Tetragonal Sc2V2SiGe from first principles

This crystal was derived from HfVGe (I4/mmm) by replacing 50% of the Ge by Si in an ordered pattern, then rearranging the Si and Ge atoms into a pattern of space group I4mm, then replacing Hf by Sc.

Structure relaxed by r2SCAN in the program VASP. Also run on that structure: LDA (VASP). Relaxed separately: PBEsol (GPAW) and the machine-learned potential PET-OMat-S.

Computing times, on virtual CPUs of a shared Intel Xeon server
Method | k-points | One run
r2SCAN (VASP) | 10×10×10 | not given
PBEsol (GPAW) | 10×10×10 | 5.4 min on 6 CPUs
LDA (VASP) | 10×10×10 | not given
PET-OMat-S | n/a | under 1 s on 1 CPU
PBEsol+DMFT (w2dynamics) | 10×10×10 | not given
One run is the wall time to compute the 6-atom cell from scratch, at fixed geometry with those k-points, plus any analysis of its bands, orbitals and charges, which differs between methods. DMFT's k-points and times are for primitive cells, which can have fewer atoms, and one run covers its bands and all the iterations of its loop.

The density of states is a broadened average over interpolated bands, and can be 20% or more from the value at the Fermi level itself.

The crystal is tetragonal (I4mm). Its primitive cell in extended XYZ format, in Å:
6
Lattice="3.7395 -0.0002 0 0.0002 3.7395 0 1.8697 -1.8698 7.2224" pbc="T T T"
V 1.87 0 7.191
V 3.74 1.87 7.191
Si 3.739 0 5.429
Ge 1.87 1.87 1.828
Sc 3.739 0 2.518
Sc 1.87 1.87 4.732

At 0 K, PET-OMat-S finds no imaginary vibration in a supercell of 24 atoms.

Formation energy (eV/atom): r2SCAN gives −0.648, PBEsol gives −0.640, PET-OMat-S gives −0.611
Volume per atom (Å³): r2SCAN gives 16.83, PBEsol gives 16.37, PET-OMat-S gives 16.88
Bulk modulus (GPa): PET-OMat-S gives 111
Density of states at E_F (states/eV per atom): r2SCAN gives 1.00, PBEsol gives 1.14, LDA gives 1.19

It has no band gap in r2SCAN, and the states at the Fermi level are mainly V d and Sc d. Dynamical mean-field theory (PBEsol+DMFT in w2dynamics; U = 4.9 eV and J = 0.64 eV on V d) describes the paramagnet at 600 K. Such results depend on U and J. The paramagnet is a Fermi liquid. It has a mass enhancement of 1.2 and no large unscreened d moment.